Relaxed structures: Cd3ZnS2Se2

In Cd3ZnS2Se2, one Se atom in 8 (next to 4 Cd) was replaced by Cl, I or Bi. All runs used one cell of 32 atoms, in which the atoms and the lattice relaxed.

Cd3ZnS2Se2 (P3m1), relaxed in r2SCAN (VASP):
{"group": "P3m1", "cell": {"a": 4.147, "c": 13.758}, "sites": [["Cd", "1a", 0, 0, 0.2491], ["Cd", "1a", 0, 0, 0.7653], ["Cd", "1b", "1/3", "2/3", 0.4963], ["S", "1a", 0, 0, 0.4332], ["S", "1a", 0, 0, 0.9502], ["Se", "1b", "1/3", "2/3", 0.1736], ["Se", "1b", "1/3", "2/3", 0.6886], ["Zn", "1b", "1/3", "2/3", 0.9958]]}

Cl substituting for Se (next to 4 Cd) in Cd3ZnS2Se2 (P3m1), 1 in 8, relaxed in r2SCAN (VASP):
{"group": "P3m1", "cell": {"a": 8.308, "c": 13.862}, "sites": [["Cd", "1a", 0, 0, 0.5157], ["Cd", "1b", "1/3", "2/3", 0.2284], ["Cd", "1b", "1/3", "2/3", 0.7531], ["Cd", "3d", 0.0032, 0.5016, 0.5054], ["Cd", "3d", 0.3334, 0.1667, 0.7505], ["Cd", "3d", 0.3485, 0.1742, 0.2314], ["Cl", "1a", 0, 0, 0.3118], ["S", "1b", "1/3", "2/3", 0.047], ["S", "1b", "1/3", "2/3", 0.5692], ["S", "3d", 0.332, 0.166, 0.0499], ["S", "3d", 0.3354, 0.1677, 0.5659], ["Se", "1a", 0, 0, 0.8262], ["Se", "3d", 0.0047, 0.5023, 0.3126], ["Se", "3d", 0.5006, 0.0013, 0.8264], ["Zn", "1a", 0, 0, 0.0038], ["Zn", "3d", 0.0004, 0.5002, 0.0034]]}

Cl substituting for Se (next to 4 Cd) in Cd3ZnS2Se2 (P3m1), 1 in 8, relaxed in PBEsol (VASP):
{"group": "P3m1", "cell": {"a": 8.245, "c": 13.746}, "sites": [["Cd", "1a", 0, 0, 0.515], ["Cd", "1b", "1/3", "2/3", 0.228], ["Cd", "1b", "1/3", "2/3", 0.7532], ["Cd", "3d", 0.0033, 0.5016, 0.5057], ["Cd", "3d", 0.3331, 0.1665, 0.75], ["Cd", "3d", 0.3484, 0.1742, 0.2317], ["Cl", "1a", 0, 0, 0.3113], ["S", "1b", "1/3", "2/3", 0.0466], ["S", "1b", "1/3", "2/3", 0.5693], ["S", "3d", 0.3321, 0.166, 0.0499], ["S", "3d", 0.3353, 0.1677, 0.5654], ["Se", "1a", 0, 0, 0.8262], ["Se", "3d", 0.0053, 0.5027, 0.3128], ["Se", "3d", 0.5008, 0.0017, 0.8262], ["Zn", "1a", 0, 0, 0.0049], ["Zn", "3d", 0.0001, 0.5, 0.0042]]}

I substituting for Se (next to 4 Cd) in Cd3ZnS2Se2 (P3m1), 1 in 8, relaxed in r2SCAN (VASP):
{"group": "P3m1", "cell": {"a": 8.357, "c": 13.948}, "sites": [["Cd", "1a", 0, 0, 0.5376], ["Cd", "1b", "1/3", "2/3", 0.2281], ["Cd", "1b", "1/3", "2/3", 0.749], ["Cd", "3d", 0.0018, 0.5009, 0.505], ["Cd", "3d", 0.3365, 0.1683, 0.7536], ["Cd", "3d", 0.3669, 0.1835, 0.2253], ["I", "1a", 0, 0, 0.3177], ["S", "1b", "1/3", "2/3", 0.0471], ["S", "1b", "1/3", "2/3", 0.5662], ["S", "3d", 0.3335, 0.1667, 0.0463], ["S", "3d", 0.3405, 0.1703, 0.5696], ["Se", "1a", 0, 0, 0.8248], ["Se", "3d", 0.0025, 0.5012, 0.826], ["Se", "3d", 0.0049, 0.5024, 0.3119], ["Zn", "1a", 0, 0, 0.0023], ["Zn", "3d", 0.002, 0.501, 0.002]]}

I substituting for Se (next to 4 Cd) in Cd3ZnS2Se2 (P3m1), 1 in 8, relaxed in PBEsol (VASP):
{"group": "P3m1", "cell": {"a": 8.29, "c": 13.828}, "sites": [["Cd", "1a", 0, 0, 0.5354], ["Cd", "1b", "1/3", "2/3", 0.2278], ["Cd", "1b", "1/3", "2/3", 0.7489], ["Cd", "3d", 0.0018, 0.5009, 0.5054], ["Cd", "3d", 0.3361, 0.168, 0.753], ["Cd", "3d", 0.3664, 0.1832, 0.2258], ["I", "1a", 0, 0, 0.3173], ["S", "1b", "1/3", "2/3", 0.0468], ["S", "1b", "1/3", "2/3", 0.566], ["S", "3d", 0.3337, 0.1668, 0.0464], ["S", "3d", 0.3402, 0.1701, 0.5691], ["Se", "1a", 0, 0, 0.825], ["Se", "3d", 0.0023, 0.5011, 0.8258], ["Se", "3d", 0.0056, 0.5028, 0.3122], ["Zn", "1a", 0, 0, 0.0032], ["Zn", "3d", 0.0018, 0.5009, 0.0028]]}

Bi substituting for Se (next to 4 Cd) in Cd3ZnS2Se2 (P3m1), 1 in 8, spin-polarized, relaxed in r2SCAN (VASP):
{"group": "P3m1", "cell": {"a": 8.285, "c": 13.979}, "sites": [["Bi", "1a", 0, 0, 0.3251], ["Cd", "1a", 0, 0, 0.5263], ["Cd", "1b", "1/3", "2/3", 0.237], ["Cd", "1b", "1/3", "2/3", 0.7427], ["Cd", "3d", 0.3383, 0.1692, 0.2252], ["Cd", "3d", 0.3388, 0.1694, 0.7549], ["Cd", "3d", 0.5017, 0.0034, 0.502], ["S", "1b", "1/3", "2/3", 0.0529], ["S", "1b", "1/3", "2/3", 0.5619], ["S", "3d", 0.3358, 0.1679, 0.0444], ["S", "3d", 0.3418, 0.1709, 0.5738], ["Se", "1a", 0, 0, 0.8252], ["Se", "3d", 0.0071, 0.5036, 0.8271], ["Se", "3d", 0.5018, 0.0036, 0.3107], ["Zn", "1a", 0, 0, 0.0007], ["Zn", "3d", 0.0036, 0.5018, 0.002]]}

Bi substituting for Se (next to 4 Cd) in Cd3ZnS2Se2 (P3m1), 1 in 8, spin-polarized, relaxed in PBEsol (VASP):
{"group": "P3m1", "cell": {"a": 8.212, "c": 13.895}, "sites": [["Bi", "1a", 0, 0, 0.3261], ["Cd", "1a", 0, 0, 0.5277], ["Cd", "1b", "1/3", "2/3", 0.2366], ["Cd", "1b", "1/3", "2/3", 0.7419], ["Cd", "3d", 0.3386, 0.1693, 0.2242], ["Cd", "3d", 0.339, 0.1695, 0.7546], ["Cd", "3d", 0.5017, 0.0033, 0.5022], ["S", "1b", "1/3", "2/3", 0.0533], ["S", "1b", "1/3", "2/3", 0.5615], ["S", "3d", 0.3357, 0.1678, 0.0442], ["S", "3d", 0.3421, 0.1711, 0.5736], ["Se", "1a", 0, 0, 0.8251], ["Se", "3d", 0.0076, 0.5038, 0.8272], ["Se", "3d", 0.5019, 0.0039, 0.3109], ["Zn", "1a", 0, 0, 0.0013], ["Zn", "3d", 0.0042, 0.5021, 0.0026]]}
